Cubic MnIr2Ge from first principles

MnIr2Ge was modelled from FeCo2Ge (Fm-3m) by replacing Co by Ir, then replacing Fe by Mn.

r2SCAN: meta-GGA DFT (VASP), gave the structure
HSE06: hybrid DFT (VASP), at the r2SCAN geometry
PBEsol: plane-wave DFT (GPAW), relaxed for itself

Computing times, on virtual CPUs of a shared Intel Xeon server
Method | k-points | One run
r2SCAN (VASP) | 10×10×10 | not given
r2SCAN (GPAW) | 10×10×10 | 86 s on 6 CPUs
PBEsol (GPAW) | 10×10×10 | 1.7 min on 2 CPUs
rSCAN (GPAW) | 10×10×10 | 3.9 min on 2 CPUs
HSE06 (VASP) | 8×8×8 | not given
RPA@PBEsol (VASP) | n/a | not given
PBEsol+DMFT (w2dynamics) | 18×18×18 | not given
One run is the wall time to compute the 4-atom cell from scratch, at fixed geometry with those k-points, plus any analysis of its bands, orbitals and charges, which differs between methods. HSE06 (VASP) takes its exact exchange from every second k-point along each axis. The RPA's time for a cell covers about twenty starts of its program, on the primitive cell and several k-meshes, which count as one run. DMFT's k-points and times are for primitive cells, which can have fewer atoms, and one run covers its bands and all the iterations of its loop.

A machine-learned potential finds that this structure, once disturbed, distorts and gains at least 61 meV per atom. The formation energy's elemental references include antiferromagnetic fcc Mn. The Fermi velocity is from interpolated bands, which at times puts it 10 to 20% too low. HSE06 tends to make a metal's bands too wide and its moments too large, so a GGA is often nearer to measurement. The density of states is a broadened average over interpolated bands, and can be 20% or more from the value at the Fermi level itself. Bulk MnIr2Ge was computed with parallel spins. At its relaxed geometry under PBEsol, one antiparallel start ends about 20 meV per magnetic atom higher, and no other order was tried.

Cubic, Fm-3m (No. 225), with a = 6.083 Å
Mn 4a (0, 0, 0)
Ir 8c (1/4, 1/4, 1/4)
Ge 4b (0, 0, 1/2)

Formation energy (eV/atom): r2SCAN gives −0.332, PBEsol gives −0.107
Spin moment per atom (μB): r2SCAN gives 1.25, HSE06 gives 1.25, PBEsol gives 1.24
Volume per atom (Å³): r2SCAN gives 14.07, PBEsol gives 13.87
Density of states at E_F (states/eV per atom): r2SCAN gives 0.31, HSE06 gives 0.24, PBEsol gives 0.58
Mean Fermi velocity (10⁵ m/s): r2SCAN gives 5.0, PBEsol gives 3.3

It has no band gap in r2SCAN, and the states at the Fermi level are mainly Ir d. It has none in HSE06 either. VdW-DF2 in the program VASP disagrees on the volume per atom, giving 15.64 Å³. All-electron LDA (VWN) in the program FLEUR disagrees on the density of states at E_F, giving 0.78 states/eV per atom. Dynamical mean-field theory (PBEsol+DMFT in w2dynamics; U = 6 eV and J = 0.76 eV on Mn d) describes the paramagnet at 600 K. Such results depend on U and J. The paramagnet is a bad metal, in which d electrons of Mn scatter too strongly to form quasiparticles, so it has no mass enhancement. It has unscreened d moments of up to 3.8 μB.

At 0 K, vdW-DF2 in the program VASP finds it unstable against strain. The RPA's numerical error is about 5 meV per atom in a crystal with a clear gap and 15 in one without (40 in a magnetic metal), or at times three times that, so it doesn't resolve smaller differences. Its formation energies count from magnetic elements whose own energies can be 0.1 to 0.2 eV per atom off. In RPA@PBEsol (VASP), at the r2SCAN geometry and so with some strain energy, this crystal's formation energy from the elements is −0.253 eV/atom.